Relaxed structures: TaCo2

In TaCo2, one Co atom in 24 (site 2 of 2) was replaced by Al or Ru. All runs used one cell of 36 atoms, in which the atoms and the lattice relaxed.

Al substituting for Co (site 2 of 2) in TaCo2 (P63/mmc), 1 in 24, spin-polarized, relaxed in PBE:
{"group": "P-31m", "cell": {"a": 8.285, "c": 7.728}, "sites": [["Al", "1b", 0, 0, 0.5], ["Co", "1a", 0, 0, 0], ["Co", "2c", "1/3", "2/3", 0], ["Co", "2d", "1/3", "2/3", 0.5], ["Co", "6k", 0, 0.1699, 0.7527], ["Co", "12l", 0.165, 0.4989, 0.7499], ["Ta", "6k", 0, 0.3329, 0.0619], ["Ta", "6k", 0, 0.3375, 0.4338]]}

Ru substituting for Co (site 2 of 2) in TaCo2 (P63/mmc), 1 in 24, spin-polarized, relaxed in PBE:
{"group": "P-31m", "cell": {"a": 8.255, "c": 7.799}, "sites": [["Co", "1a", 0, 0, 0], ["Co", "2c", "1/3", "2/3", 0], ["Co", "2d", "1/3", "2/3", 0.5], ["Co", "6k", 0, 0.1703, 0.7574], ["Co", "12l", 0.1654, 0.4993, 0.75], ["Ru", "1b", 0, 0, 0.5], ["Ta", "6k", 0, 0.334, 0.0684], ["Ta", "6k", 0, 0.336, 0.4347]]}
